Computed properties of NbMo3C2N2 (Pm)

The starting structure is that of MoN (P6_3/mmc), with 1/4 of the Mo replaced by Nb and 1/2 of the N replaced by C in one ordered arrangement.

Structure relaxed by r2SCAN in the program VASP. Relaxed separately: LDA (VASP) and the machine-learned potential PET-MAD-S 1.6.

Computing times, on virtual CPUs of a shared server
Method | k-points | One run
r2SCAN (VASP) | 7×12×6 | not given
r2SCAN (GPAW) | 7×12×6 | 5.2 min on 8 CPUs
LDA (VASP) | 7×12×6 | not given
LAK (VASP) | 7×12×6 | not given
PET-MAD-S 1.6 | n/a | under 1 s on 1 CPU
One run is the wall time to compute the 8-atom cell from scratch, at fixed geometry with those k-points, plus any analysis of its bands, orbitals and charges, which differs between methods.

The density of states is a broadened average over interpolated bands, and can be 20% or more from the value at the Fermi level itself. The formation energy's elemental references include diamond-cubic C.

The crystal is monoclinic, Pm (No. 6), with a = 5.030 Å, b = 2.909 Å, c = 5.725 Å, β = 90.0°. Its sites are C 1a (0.330, 0, 0.246), 1b (0.837, 1/2, 0.246); N 1b (0.165, 1/2, 0.750), 1a (0.668, 0, 0.753); Nb 1b (0.500, 1/2, 0.502); Mo 1a (0.000, 0, 0.002), 1a (0.000, 0, 0.496), 1b (0.501, 1/2, 0.005).

Property | Method and value
Formation energy (eV/atom) | r2SCAN gives −0.433, LDA gives −0.590, PET-MAD-S 1.6 gives −0.403
Volume per atom (Å³) | r2SCAN gives 10.47, LDA gives 10.12, PET-MAD-S 1.6 gives 10.63
Bulk modulus (GPa) | PET-MAD-S 1.6 gives 293
Density of states at E_F (states/eV per atom) | r2SCAN gives 0.25, LDA gives 0.24
Highest phonon at Γ (cm⁻¹) | LDA gives 691, PET-MAD-S 1.6 gives 631

It has no band gap in r2SCAN, and the states at the Fermi level are mainly Mo d.

At 0 K, LDA finds no imaginary vibration at the zone centre, though PET-MAD-S 1.6 finds it unstable, with imaginary vibration in a supercell of 32 atoms (down to 71i cm⁻¹).